Relaxed structures: Co

The outermost plane of Co on both faces of a (111) film of Co was replaced by Cu or Ru. The film has 5 atoms in its cell. They relaxed, at the in-plane lattice that an earlier step gave it.

A (111) film of Co, about 10 Å thick, relaxed in PBE (VASP) (doubtful):
5
Lattice="2.4427 0 0 -1.2214 2.1155 0 0 0 20.9673" pbc="T T F"
Co 1.221 0.705 6.546
Co 0 1.41 8.492
Co 0 0 10.484
Co 1.221 0.705 12.476
Co 0 1.41 14.422

A (111) film of Co, about 10 Å thick, with Cu for the outermost Co, spin-polarized, relaxed in PBE (VASP):
5
Lattice="2.4427 0 0 -1.2214 2.1155 0 0 0 20.8922" pbc="T T F"
Cu 1.221 0.705 6.275
Co 0 1.41 8.423
Co 0 0 10.446
Co 1.221 0.705 12.469
Cu 0 1.41 14.618

A (111) film of Co, about 10 Å thick, with Ru for the outermost Co, spin-polarized, relaxed in PBE (VASP):
5
Lattice="2.4427 0 0 -1.2214 2.1155 0 0 0 20.8922" pbc="T T F"
Ru 1.221 0.705 6.264
Co 0 1.41 8.41
Co 0 0 10.446
Co 1.221 0.705 12.482
Ru 0 1.41 14.628
